Computed properties of In6Ga6P9SbAs2 (Pm)

This crystal was modelled from In2Ga2P3As (Pmm2; itself made from InP by substitution) by replacing 33.3% of the As by Sb in an ordered pattern.

Method
VASP relaxed the cell in PBEsol, with PBE PAW potentials (P, Ga_d, As, In_d, Sb), a 450 eV cutoff, Gaussian smearing of 0.02 eV. That geometry also served for the hybrid HSEsol (VASP).

Computing times, on virtual CPUs of a shared server
Method | k-points | One run
PBEsol (VASP) | 3×3×2 | not given
r2SCAN (GPAW) | 3×3×2 | 12 min on 8 CPUs
HSEsol (VASP) | 2×2×1 | not given
One run is the wall time to compute the 24-atom cell from scratch, at fixed geometry with those k-points, plus any analysis of its bands, orbitals and charges, which differs between methods.

The formation energy's elemental references include orthorhombic P.

Structure
The crystal is monoclinic, Pm (No. 6), with a = 7.046 Å, b = 8.135 Å, c = 9.927 Å, β = 90.5°. Its sites are P 2c (0.682, 0.243, 0.907), 2c (0.344, 0.244, 0.579), 2c (0.013, 0.242, 0.244), 1a (0.485, 0, 0.257), 1a (0.152, 0, 0.926), 1a (0.820, 0, 0.589); Ga 2c (0.998, 0.243, 0.002), 2c (0.664, 0.241, 0.666), 2c (0.325, 0.232, 0.339); Sb 1b (0.487, 1/2, 0.257); As 1b (0.152, 1/2, 0.923), 1b (0.819, 1/2, 0.592); In 1b (0.512, 1/2, 0.983), 1b (0.174, 1/2, 0.662), 1b (0.860, 1/2, 0.332), 1a (0.497, 0, 0.001), 1a (0.162, 0, 0.672), 1a (0.827, 0, 0.334).

Properties
Property | PBEsol | HSEsol
Band gap (eV) | 0.29 | 1.11
Formation energy (eV/atom) | −0.239 | n/a
Volume per atom (Å³) | 23.71 | n/a

The PBEsol gap is so narrow that the bands may be crossed or inverted. The tight-binding model GFN1-xTB has no result, as it failed a test of convergence.

Stability
At 0 K, the machine-learned potential PET-OMat-S finds no imaginary vibration at the zone centre.